Relaxed structures: MoSeTe

Sheets with different numbers of (0001) layers were taken from layered MoSeTe, stacked as in the bulk. Indices refer to the conventional cell of the ordered crystal (P-3m1). Each sheet stands free in vacuum, and its atoms and in-plane lattice relaxed.

A sheet of MoSeTe (P-3m1), 2 layers, relaxed in rev-vdW-DF2 (Quantum ESPRESSO):
6
Lattice="3.4216 0 0 -1.7108 2.9632 0 0 0 23.4588" pbc="T T F"
Se 1.711 0.988 6.495
Mo 0 1.975 8.112
Te 1.711 0.988 9.993
Te 0 1.975 13.466
Mo 1.711 0.988 15.347
Se 0 1.975 16.964

A sheet of MoSeTe (P-3m1), 3 layers, relaxed in rev-vdW-DF2 (Quantum ESPRESSO):
9
Lattice="3.4234 0 0 -1.7117 2.9648 0 0 0 30.1057" pbc="T T F"
Se 1.712 0.988 6.493
Mo 0 1.977 8.109
Te 1.712 0.988 9.989
Te 0 1.977 13.463
Mo 1.712 0.988 15.343
Se 0 1.977 16.961
Se 1.712 0.988 20.116
Mo 0 1.977 21.734
Te 1.712 0.988 23.61
